Monoclinic FeCo2Pd2 from first principles

The starting structure is that of Co (Fm-3m), with 2/5 of the Co replaced by Pd and 1/5 of the Co replaced by Fe in one ordered arrangement.

Structure relaxed by PBEsol in the program VASP. Relaxed separately: the machine-learned potential PET-OMat-S.

Computing times, on virtual CPUs of a shared server
Method | k-points | One run
PBEsol (VASP) | 14×14×14 | 5.1 min on 8 CPUs
PET-OMat-S | n/a | under 1 s on 1 CPU
One run is the wall time to compute the 5-atom cell from scratch, at fixed geometry with those k-points, plus any analysis of its bands, orbitals and charges, which differs between methods.

The density of states is a broadened average over interpolated bands, and can be 20% or more from the value at the Fermi level itself. Bulk FeCo2Pd2 was computed with parallel spins. At its relaxed geometry under PBEsol, one antiparallel start ends about 115 meV per magnetic atom higher, and no other order was tried.

data_FeCo2Pd2
_symmetry_space_group_name_H-M 'C2/m'
_symmetry_Int_Tables_number 12
_cell_length_a 8.943
_cell_length_b 2.664
_cell_length_c 6.415
_cell_angle_alpha 90
_cell_angle_beta 125.54
_cell_angle_gamma 90
loop_
_atom_site_label
_atom_site_fract_x
_atom_site_fract_y
_atom_site_fract_z
Fe1 0 0.5 0
Co1 0.1125 0 0.3853
Pd1 0.3179 0 0.2247

At 0 K, PET-OMat-S finds no imaginary vibration in a supercell of 80 atoms. In PBEsol it is unstable against its elements.

Property | PBEsol | PET-OMat-S
Formation energy (eV/atom) | 0.051 | 0.024
Spin moment per atom (μB) | 1.39 | n/a
Volume per atom (Å³) | 12.44 | 13.05
Bulk modulus (GPa) | n/a | 164
Density of states at E_F (states/eV per atom) | 0.97 | n/a

It has no band gap in PBEsol, and the states at the Fermi level are mainly Co d and Pd d.